Relaxed structures: Ti5Al2C3

In Ti5Al2C3, one Al atom in 8 was replaced by V or Pd. All runs used one cell of 40 atoms, in which the atoms and the lattice relaxed.

V substituting for Al in Ti5Al2C3 (R-3m), 1 in 8, spin-polarized, relaxed in r2SCAN:
{"group": "R3m", "cell": {"a": 6.114, "c": 48.676}, "sites": [["Al", "3a", 0, 0, 0.9039], ["Al", "9b", 0.0022, 0.5011, 0.096], ["Al", "9b", 0.1668, 0.3336, 0.2373], ["C", "3a", 0, 0, 0.3596], ["C", "3a", 0, 0, 0.5003], ["C", "3a", 0, 0, 0.6399], ["C", "9b", 0.0001, 0.5, 0.3598], ["C", "9b", 0.1667, 0.3334, 0.9732], ["C", "9b", 0.1668, 0.3335, 0.8337], ["Ti", "3a", 0, 0, 0.1907], ["Ti", "3a", 0, 0, 0.2844], ["Ti", "3a", 0, 0, 0.7157], ["Ti", "3a", 0, 0, 0.8094], ["Ti", "3a", 0, 0, 0.9998], ["Ti", "9b", 0.0004, 0.5002, 0.7153], ["Ti", "9b", 0.0015, 0.5007, 0.8098], ["Ti", "9b", 0.1667, 0.3334, 0.6177], ["Ti", "9b", 0.1669, 0.3338, 0.5237], ["Ti", "9b", 0.167, 0.3339, 0.3333], ["V", "3a", 0, 0, 0.0967]]}

V substituting for Al in Ti5Al2C3 (R-3m), 1 in 8, spin-polarized, relaxed in PBEsol:
{"group": "R3m", "cell": {"a": 6.071, "c": 48.293}, "sites": [["Al", "3a", 0, 0, 0.0961], ["Al", "9b", 0.0004, 0.5002, 0.096], ["Al", "9b", 0.1674, 0.3348, 0.2374], ["C", "3a", 0, 0, 0.3599], ["C", "3a", 0, 0, 0.5], ["C", "3a", 0, 0, 0.6402], ["C", "9b", 0.0001, 0.5, 0.3599], ["C", "9b", 0.0003, 0.5002, 0.4998], ["C", "9b", 0.1667, 0.3334, 0.9736], ["Ti", "3a", 0, 0, 0.0001], ["Ti", "3a", 0, 0, 0.1908], ["Ti", "3a", 0, 0, 0.2842], ["Ti", "3a", 0, 0, 0.7155], ["Ti", "3a", 0, 0, 0.8094], ["Ti", "9b", 0.0004, 0.5002, 0.9999], ["Ti", "9b", 0.1667, 0.3333, 0.0488], ["Ti", "9b", 0.1667, 0.3335, 0.1431], ["Ti", "9b", 0.1673, 0.3345, 0.6178], ["Ti", "9b", 0.1679, 0.3359, 0.5238], ["V", "3a", 0, 0, 0.9034]]}

Pd substituting for Al in Ti5Al2C3 (R-3m), 1 in 8, relaxed in r2SCAN:
{"group": "R3m", "cell": {"a": 6.116, "c": 48.571}, "sites": [["Al", "3a", 0, 0, 0.0962], ["Al", "9b", 0.0103, 0.5051, 0.9039], ["Al", "9b", 0.1667, 0.3334, 0.4295], ["C", "3a", 0, 0, 0.36], ["C", "3a", 0, 0, 0.5001], ["C", "3a", 0, 0, 0.6399], ["C", "9b", 0.0001, 0.5001, 0.36], ["C", "9b", 0.0007, 0.5003, 0.6399], ["C", "9b", 0.0007, 0.5004, 0.5001], ["Pd", "3a", 0, 0, 0.9042], ["Ti", "3a", 0, 0, 0], ["Ti", "3a", 0, 0, 0.1901], ["Ti", "3a", 0, 0, 0.2846], ["Ti", "3a", 0, 0, 0.7155], ["Ti", "3a", 0, 0, 0.8096], ["Ti", "9b", 0.0002, 0.5001, 0.7155], ["Ti", "9b", 0.1667, 0.3334, 0.143], ["Ti", "9b", 0.1667, 0.3334, 0.3333], ["Ti", "9b", 0.1669, 0.3339, 0.6177], ["Ti", "9b", 0.1671, 0.3341, 0.5238]]}

Pd substituting for Al in Ti5Al2C3 (R-3m), 1 in 8, relaxed in PBEsol:
{"group": "R3m", "cell": {"a": 6.079, "c": 48.237}, "sites": [["Al", "3a", 0, 0, 0.9038], ["Al", "9b", 0, 0.5, 0.9039], ["Al", "9b", 0.1715, 0.3431, 0.4294], ["C", "3a", 0, 0, 0.36], ["C", "3a", 0, 0, 0.4998], ["C", "3a", 0, 0, 0.6401], ["C", "9b", 0.1667, 0.3334, 0.9735], ["C", "9b", 0.167, 0.334, 0.8332], ["C", "9b", 0.167, 0.334, 0.6933], ["Pd", "3a", 0, 0, 0.0958], ["Ti", "3a", 0, 0, 0], ["Ti", "3a", 0, 0, 0.1903], ["Ti", "3a", 0, 0, 0.2846], ["Ti", "3a", 0, 0, 0.7153], ["Ti", "3a", 0, 0, 0.8099], ["Ti", "9b", 0.0001, 0.5, 0.1902], ["Ti", "9b", 0.0001, 0.5001, 0], ["Ti", "9b", 0.0004, 0.5002, 0.7156], ["Ti", "9b", 0.0007, 0.5004, 0.8096], ["Ti", "9b", 0.1668, 0.3335, 0.6179]]}

Pd substituting for Al in Ti5Al2C3 (R-3m), 1 in 8, relaxed in HSE06:
{"group": "R3m", "cell": {"a": 6.087, "c": 48.459}, "sites": [["Al", "3a", 0, 0, 0.9038], ["Al", "9b", 0.0002, 0.5001, 0.9039], ["Al", "9b", 0.1715, 0.3431, 0.4295], ["C", "3a", 0, 0, 0.36], ["C", "3a", 0, 0, 0.5], ["C", "3a", 0, 0, 0.64], ["C", "9b", 0.1667, 0.3335, 0.9734], ["C", "9b", 0.167, 0.3339, 0.8334], ["C", "9b", 0.167, 0.3339, 0.6933], ["Pd", "3a", 0, 0, 0.0958], ["Ti", "3a", 0, 0, 0.1904], ["Ti", "3a", 0, 0, 0.2846], ["Ti", "3a", 0, 0, 0.7152], ["Ti", "3a", 0, 0, 0.8101], ["Ti", "3a", 0, 0, 0.9999], ["Ti", "9b", 0, 0.5, 0.1903], ["Ti", "9b", 0.0001, 0.5001, 0.9999], ["Ti", "9b", 0.001, 0.5005, 0.7154], ["Ti", "9b", 0.0014, 0.5007, 0.8098], ["Ti", "9b", 0.1668, 0.3337, 0.6179]]}
